Relaxed structures: InTe

In InTe, one Te atom in 14 (site 2 of 2) was replaced by P or As. All runs used one cell of 28 atoms, in which the atoms and the lattice relaxed.

P substituting for Te (site 2 of 2) in InTe (R3m), 1 in 14, relaxed in r2SCAN+D3(BJ) (our DFT code):
{"group": "R3", "cell": {"a": 11.407, "c": 26.05}, "sites": [["In", "3a", 0, 0, 0.6056], ["In", "3a", 0, 0, 0.7122], ["In", "9b", 0.0488, 0.8091, 0.3787], ["In", "9b", 0.051, 0.8105, 0.272], ["In", "9b", 0.1445, 0.4295, 0.709], ["In", "9b", 0.1616, 0.4519, 0.6015], ["P", "3a", 0, 0, 0.8902], ["Te", "3a", 0, 0, 0.0967], ["Te", "9b", 0.0499, 0.811, 0.7642], ["Te", "9b", 0.051, 0.8106, 0.5541], ["Te", "9b", 0.1416, 0.4261, 0.0964], ["Te", "9b", 0.1431, 0.4253, 0.888]]}

P substituting for Te (site 2 of 2) in InTe (R3m), 1 in 14, relaxed in PBE+D3(BJ) (our DFT code):
{"group": "R3", "cell": {"a": 11.407, "c": 25.52}, "sites": [["In", "3a", 0, 0, 0.2861], ["In", "3a", 0, 0, 0.3953], ["In", "9b", 0.0426, 0.2132, 0.067], ["In", "9b", 0.0486, 0.2366, 0.9571], ["In", "9b", 0.1423, 0.7157, 0.2864], ["In", "9b", 0.1437, 0.7178, 0.3956], ["P", "3a", 0, 0, 0.115], ["Te", "3a", 0, 0, 0.8998], ["Te", "9b", 0.0491, 0.2415, 0.5669], ["Te", "9b", 0.051, 0.2411, 0.7817], ["Te", "9b", 0.1442, 0.7178, 0.1157], ["Te", "9b", 0.1448, 0.7173, 0.8988]]}

P substituting for Te (site 2 of 2) in InTe (R3m), 1 in 14, relaxed in PBE+D3 (CP2K):
{"group": "R3", "cell": {"a": 11.55, "c": 25.925}, "sites": [["In", "3a", 0, 0, 0.1442], ["In", "3a", 0, 0, 0.2519], ["In", "9b", 0.0424, 0.2128, 0.9232], ["In", "9b", 0.0487, 0.2371, 0.8146], ["In", "9b", 0.1423, 0.7156, 0.1444], ["In", "9b", 0.1442, 0.7182, 0.2522], ["P", "3a", 0, 0, 0.9697], ["Te", "3a", 0, 0, 0.7593], ["Te", "9b", 0.049, 0.2409, 0.4264], ["Te", "9b", 0.0516, 0.2417, 0.6367], ["Te", "9b", 0.144, 0.7181, 0.9705], ["Te", "9b", 0.1446, 0.7168, 0.7583]]}

As substituting for Te (site 2 of 2) in InTe (R3m), 1 in 14, relaxed in r2SCAN+D3(BJ) (our DFT code):
{"group": "R3", "cell": {"a": 11.433, "c": 26.061}, "sites": [["As", "3a", 0, 0, 0.1137], ["In", "3a", 0, 0, 0.2877], ["In", "3a", 0, 0, 0.3942], ["In", "9b", 0.0438, 0.2183, 0.065], ["In", "9b", 0.0482, 0.2376, 0.9575], ["In", "9b", 0.1424, 0.715, 0.2878], ["In", "9b", 0.1431, 0.7161, 0.3944], ["Te", "3a", 0, 0, 0.9038], ["Te", "9b", 0.0484, 0.2403, 0.5701], ["Te", "9b", 0.0493, 0.2398, 0.7785], ["Te", "9b", 0.1437, 0.7162, 0.1123], ["Te", "9b", 0.1442, 0.7164, 0.9025]]}

As substituting for Te (site 2 of 2) in InTe (R3m), 1 in 14, relaxed in PBE+D3(BJ) (our DFT code):
{"group": "R3", "cell": {"a": 11.436, "c": 25.533}, "sites": [["As", "3a", 0, 0, 0.976], ["In", "3a", 0, 0, 0.1434], ["In", "3a", 0, 0, 0.2524], ["In", "9b", 0.0435, 0.217, 0.9239], ["In", "9b", 0.0484, 0.2372, 0.8139], ["In", "9b", 0.1423, 0.7152, 0.1434], ["In", "9b", 0.1428, 0.716, 0.2526], ["Te", "3a", 0, 0, 0.7574], ["Te", "9b", 0.0487, 0.2411, 0.4239], ["Te", "9b", 0.0491, 0.2395, 0.6386], ["Te", "9b", 0.1439, 0.7163, 0.9725], ["Te", "9b", 0.1446, 0.717, 0.7561]]}

As substituting for Te (site 2 of 2) in InTe (R3m), 1 in 14, relaxed in PBE+D3 (CP2K):
{"group": "R3", "cell": {"a": 11.581, "c": 25.941}, "sites": [["As", "3a", 0, 0, 0.8836], ["In", "3a", 0, 0, 0.6053], ["In", "3a", 0, 0, 0.713], ["In", "9b", 0.0484, 0.8092, 0.3796], ["In", "9b", 0.0498, 0.8101, 0.2719], ["In", "9b", 0.144, 0.4292, 0.7094], ["In", "9b", 0.1598, 0.4497, 0.6008], ["Te", "3a", 0, 0, 0.0973], ["Te", "9b", 0.0498, 0.8103, 0.5536], ["Te", "9b", 0.0499, 0.811, 0.7653], ["Te", "9b", 0.1413, 0.4261, 0.0978], ["Te", "9b", 0.143, 0.4267, 0.8873]]}
